Orthorhombic NiW from first principles

This crystal was modelled from NiFe (Pmm2; itself made from Ni by substitution) by replacing Fe by W.

GPAW relaxed the cell in PBEsol, with GPAW's PBE PAW data sets, plane waves to 600 eV, Gaussian smearing of 0.1 eV. A copy was also relaxed with the machine-learned potential PET-OMat-S.

Computing times, on virtual CPUs of a shared server
Method | k-points | One run
PBEsol (GPAW) | 14×10×5 | 2.1 min on 8 CPUs
r2SCAN (VASP) | 14×10×5 | not given
PET-OMat-S | n/a | under 1 s on 1 CPU
One run is the wall time to compute the 6-atom cell from scratch, at fixed geometry with those k-points, plus any analysis of its bands, orbitals and charges, which differs between methods.

The density of states is a broadened average over interpolated bands, and can be 20% or more from the value at the Fermi level itself. The properties listed below are for a state with no moment on Ni.

Property | Method and value
Formation energy (eV/atom) | PBEsol gives 0.077, PET-OMat-S gives 0.084
Volume per atom (Å³) | PBEsol gives 13.10, PET-OMat-S gives 13.50
Bulk modulus (GPa) | PET-OMat-S gives 244
Density of states at E_F (states/eV per atom) | PBEsol gives 0.90
Highest phonon at Γ (cm⁻¹) | PET-OMat-S gives 239

It has no band gap in PBEsol, and the states at the Fermi level are mainly Ni d and W d. The force field EAM has no result, as it relaxes the crystal to another structure.

At 0 K, local-orbital LDA in the program SIESTA finds no imaginary vibration at the zone centre. In PBEsol it is unstable against its elements.

{"space_group": "Pmm2 (No. 25)", "abc_angstrom": [2.633, 3.7, 8.068], "angles": [90, 90, 90], "sites": [["W", "1d", 0.5, 0.5, 0.1793], ["W", "1a", 0, 0, 0.6457], ["W", "1d", 0.5, 0.5, 0.8411], ["Ni", "1a", 0, 0, 0.0138], ["Ni", "1a", 0, 0, 0.3318], ["Ni", "1d", 0.5, 0.5, 0.4882]]}